Crystal record: LaLuAl2O6 (R32)

LaLuAl2O6 was derived from LaYAl2O6 (R32; itself made from LaAlO3 by substitution) by replacing Y by Lu.

How was it computed?
We optimised the atoms and lattice with plane-wave PBEsol in VASP, keeping the symmetry. We then ran the hybrid HSE06@PBE (GPAW) on the result. For comparison we relaxed it with the machine-learned potential SevenNet-l3i5+D3(BJ).

Computing times, on virtual CPUs of a shared server
Method | k-points | One run
PBEsol (VASP) | 6×6×6 | not given
MS2 (GPAW) | 6×6×6 | 16 min on 6 CPUs
HSE06@PBE (GPAW) | 4×4×4 | 5.7 min on 4 CPUs
SevenNet-l3i5+D3(BJ) | n/a | 1.5 s on 1 CPU
One run is the wall time to compute the 10-atom cell from scratch, at fixed geometry with those k-points, plus any analysis of its bands, orbitals and charges, which differs between methods.

A machine-learned potential finds that this structure, once disturbed, distorts and gains at least 11 meV per atom. PBEsol (VASP): With the Lu_3 pseudopotential, Lu's bonds to O and F come out up to about 1% shorter than in all-electron runs with the same functional, and volumes up to 4% smaller. In PBEsol, the conduction edge lies off the points of symmetry and was only roughly located, which at times puts the electron mass 10% or more off.

Where are the atoms?
The crystal is trigonal (R32). Its primitive cell in JSON:
{"lattice_angstrom": [[0.0, 3.0512, 4.2671], [-2.6424, -1.5256, 4.2671], [2.6424, -1.5256, 4.2671]], "species": ["O", "O", "O", "O", "O", "O", "Al", "Al", "Lu", "La"], "fractional": [[0.5522, 0.0, 0.4478], [0.0, 0.4478, 0.5522], [0.4478, 0.5522, 0.0], [0.9162, 0.5, 0.0838], [0.0838, 0.9162, 0.5], [0.5, 0.0838, 0.9162], [0.7498, 0.7498, 0.7498], [0.2502, 0.2502, 0.2502], [0.5, 0.5, 0.5], [0.0, 0.0, 0.0]]}

What is known of its stability?
At 0 K, PBEsol finds it unstable, with imaginary vibration at the zone centre (down to 124i cm⁻¹).

What does the calculation predict?
Property | PBEsol | HSE06@PBE | SevenNet-l3i5+D3(BJ)
Band gap (eV) | 4.92 | 7.34 | n/a
Formation energy (eV/atom) | −3.428 | n/a | −3.403
Volume per atom (Å³) | 10.32 | n/a | 10.42
Harmonic-mean electron mass (m_e) | 1.701 | n/a | n/a

In PBEsol the gap is indirect; the valence edge is mainly O p; the conduction edge is mainly Lu d and La f.